Relaxed structures: Zr3SiO8

A uniaxial stress strained Zr3SiO8 along [110]. Positive strain is tensile. Indices refer to the conventional cell of the ordered crystal (P-43m). The atoms and the rest of the lattice relaxed, so that the only stress is the imposed one.

Zr3SiO8 (P-43m), +1.2% uniaxial strain along [110], relaxed in r2SCAN (VASP):
{"group": "Cmm2", "cell": {"a": 7.08, "b": 7.204, "c": 5.016}, "sites": [["O", "4d", 0.1917, 0, 0.1921], ["O", "4d", 0.1945, 0.5, 0.6948], ["O", "4e", 0, 0.1907, 0.8062], ["O", "4e", 0, 0.305, 0.3041], ["Si", "2a", 0, 0, 0.9979], ["Zr", "2b", 0, 0.5, 0.0027], ["Zr", "4c", 0.25, 0.25, 0.5025]]}

Zr3SiO8 (P-43m), +1.2% uniaxial strain along [110], relaxed in PBEsol (VASP):
{"group": "Cmm2", "cell": {"a": 7.053, "b": 7.172, "c": 4.997}, "sites": [["O", "4d", 0.1936, 0, 0.1941], ["O", "4d", 0.1958, 0.5, 0.6958], ["O", "4e", 0, 0.193, 0.8047], ["O", "4e", 0, 0.3041, 0.3031], ["Si", "2a", 0, 0, 0.9978], ["Zr", "2b", 0, 0.5, 0.0023], ["Zr", "4c", 0.25, 0.25, 0.5022]]}

Zr3SiO8 (P-43m), +2.4% uniaxial strain along [110], relaxed in r2SCAN (VASP):
{"group": "Cmm2", "cell": {"a": 7.049, "b": 7.29, "c": 5.002}, "sites": [["O", "4d", 0.1915, 0, 0.1922], ["O", "4d", 0.194, 0.5, 0.6946], ["O", "4e", 0, 0.1895, 0.8045], ["O", "4e", 0, 0.305, 0.3033], ["Si", "2a", 0, 0, 0.996], ["Zr", "2b", 0, 0.5, 0.0052], ["Zr", "4c", 0.25, 0.25, 0.5048]]}

Zr3SiO8 (P-43m), +2.4% uniaxial strain along [110], relaxed in PBEsol (VASP):
{"group": "Cmm2", "cell": {"a": 7.02, "b": 7.257, "c": 4.984}, "sites": [["O", "4d", 0.1933, 0, 0.1944], ["O", "4d", 0.1954, 0.5, 0.6955], ["O", "4e", 0, 0.1919, 0.8032], ["O", "4e", 0, 0.3043, 0.3024], ["Si", "2a", 0, 0, 0.9957], ["Zr", "2b", 0, 0.5, 0.0048], ["Zr", "4c", 0.25, 0.25, 0.5043]]}

Zr3SiO8 (P-43m), +3.6% uniaxial strain along [110], relaxed in r2SCAN (VASP):
{"group": "Cmm2", "cell": {"a": 7.019, "b": 7.375, "c": 4.989}, "sites": [["O", "4d", 0.1914, 0, 0.1922], ["O", "4d", 0.1934, 0.5, 0.6945], ["O", "4e", 0, 0.1882, 0.8028], ["O", "4e", 0, 0.3049, 0.3025], ["Si", "2a", 0, 0, 0.9942], ["Zr", "2b", 0, 0.5, 0.0079], ["Zr", "4c", 0.25, 0.25, 0.507]]}

Zr3SiO8 (P-43m), +3.6% uniaxial strain along [110], relaxed in PBEsol (VASP):
{"group": "Cmm2", "cell": {"a": 6.989, "b": 7.342, "c": 4.971}, "sites": [["O", "4d", 0.193, 0, 0.1945], ["O", "4d", 0.195, 0.5, 0.6954], ["O", "4e", 0, 0.1907, 0.8016], ["O", "4e", 0, 0.3043, 0.3016], ["Si", "2a", 0, 0, 0.9936], ["Zr", "2b", 0, 0.5, 0.0074], ["Zr", "4c", 0.25, 0.25, 0.5065]]}

Zr3SiO8 (P-43m), +3.6% uniaxial strain along [110], other dimensions held, relaxed in r2SCAN (VASP):
{"group": "Cmm2", "cell": {"a": 7.119, "b": 7.375, "c": 5.034}, "sites": [["O", "4d", 0.1904, 0, 0.1913], ["O", "4d", 0.1926, 0.5, 0.6944], ["O", "4e", 0, 0.1877, 0.8036], ["O", "4e", 0, 0.306, 0.3041], ["Si", "2a", 0, 0, 0.9956], ["Zr", "2b", 0, 0.5, 0.0063], ["Zr", "4c", 0.25, 0.25, 0.5056]]}

Zr3SiO8 (P-43m), +3.6% uniaxial strain along [110], other dimensions held, relaxed in PBEsol (VASP):
{"group": "Cmm2", "cell": {"a": 7.087, "b": 7.342, "c": 5.011}, "sites": [["O", "4d", 0.1922, 0, 0.1937], ["O", "4d", 0.194, 0.5, 0.6952], ["O", "4e", 0, 0.19, 0.8021], ["O", "4e", 0, 0.3053, 0.3032], ["Si", "2a", 0, 0, 0.9953], ["Zr", "2b", 0, 0.5, 0.0059], ["Zr", "4c", 0.25, 0.25, 0.5052]]}
